Orthorhombic In2Ga3P3S3 from first principles

The starting structure is a calculated one, made by putting other elements into a structure from the Materials Project or the Crystallography Open Database and relaxing it with the learned potential PET-OMat.

Structure relaxed by r2SCAN in our DFT code. Also run on that structure: the hybrid HSE06 (our DFT code). Relaxed separately: PBEsol (our DFT code) and the machine-learned potential MACE-MPA-0.

Computing times, on virtual CPUs of a shared AMD EPYC server
Method | k-points | One run
r2SCAN (our DFT code) | 8×3×6 | 2.1 min on 1 CPU
r2SCAN (VASP) | 8×3×6 | not given
PBEsol (our DFT code) | 8×3×6 | 77 s on 1 CPU
SCAN+rVV10 (VASP) | 8×3×6 | not given
r2SCAN (our DFT code, second run) | 8×3×6 | 74 s on 1 CPU
DD-r2SCANH (VASP) | 4×2×3 | not given
HSE06 (our DFT code) | 8×3×6 | 1.7 min on 6 CPUs
MACE-MPA-0 | n/a | under 1 s on 1 CPU
One run is the wall time to compute the 11-atom cell from scratch, at fixed geometry with those k-points, plus any analysis of its bands, orbitals and charges, which differs between methods. One run of DD-r2SCANH (VASP) leaves out the run for its permittivity.

The formation energy's elemental references include orthorhombic P and the S8 molecule.

The crystal is orthorhombic (Pmm2). Its primitive cell in POSCAR format:
In2Ga3P3S3
1.0
3.8985 0 0
0 11.9298 0
0 0 5.486
P S Ga In
3 3 3 2
Direct
0.5 0 0.7691
0 0.1603 0.2662
0 0.8397 0.2662
0 0.5 0.2542
0.5 0.3289 0.7102
0.5 0.6711 0.7102
0 0 0.0157
0.5 0.1587 0.511
0.5 0.8413 0.511
0 0.3367 0.0007
0 0.6633 0.0007

In has 1 P at 2.56 and 3 S at 2.39 to 2.52 Å.

Band gap (eV): r2SCAN gives 1.57, HSE06 gives 2.16, PBEsol gives 1.06
Formation energy (eV/atom): r2SCAN gives −0.614, PBEsol gives −0.464, MACE-MPA-0 gives −0.467
Volume per atom (Å³): r2SCAN gives 23.19, PBEsol gives 22.80, MACE-MPA-0 gives 23.86
Bulk modulus (GPa): PBEsol gives 47, MACE-MPA-0 gives 48
Harmonic-mean electron mass (m_e): r2SCAN gives 0.176, HSE06 gives 0.178, PBEsol gives 0.148
Harmonic-mean hole mass (m_e): r2SCAN gives 0.96, HSE06 gives 0.88, PBEsol gives 0.78
Shear modulus (GPa): PBEsol gives 24, MACE-MPA-0 gives 22

In r2SCAN the gap is direct; the valence edge is mainly S p.

At 0 K, PBEsol finds no imaginary vibration at the zone centre.